Relaxed structures: PdAu

One point defect at a time was put into strained PdAu: Au vacancy; O interstitial. The perfect cell has 32 atoms. Its lattice was held, and the atoms relaxed.

A neutral Au vacancy in PdAu (R-3m), under +0.8% of biaxial strain in the (0001) plane ({111} on the underlying cubic axes), 32-atom cell, relaxed in PBEsol (VASP):
{"group": "R-3m", "cell": {"a": 11.36, "c": 13.612}, "sites": [["Au", "9e", 0, 0.5, 0], ["Au", "18f", 0, 0.2439, 0], ["Au", "18h", 0.084, 0.1681, 0.6664], ["Pd", "3b", 0, 0, 0.5], ["Pd", "9d", 0, 0.5, 0.5], ["Pd", "18g", 0, 0.2518, 0.5], ["Pd", "18h", 0.0817, 0.1635, 0.1656]]}

A neutral O interstitial in PdAu (R-3m), under +0.8% of biaxial strain in the (0001) plane ({111} on the underlying cubic axes), 32-atom cell, relaxed in PBEsol (VASP):
{"group": "R3m", "cell": {"a": 11.36, "c": 13.612}, "sites": [["Au", "3a", 0, 0, 0.9879], ["Au", "9b", 0.0834, 0.1667, 0.671], ["Au", "9b", 0.1673, 0.0837, 0.3369], ["Au", "9b", 0.1686, 0.3372, 0.3398], ["Au", "18c", 0, 0.251, 0.0023], ["O", "3a", 0, 0, 0.1463], ["Pd", "3a", 0, 0, 0.5035], ["Pd", "9b", 0.0973, 0.1947, 0.1724], ["Pd", "9b", 0.1673, 0.3345, 0.8364], ["Pd", "9b", 0.1688, 0.0844, 0.8346], ["Pd", "18c", 0.0035, 0.2478, 0.5042]]}
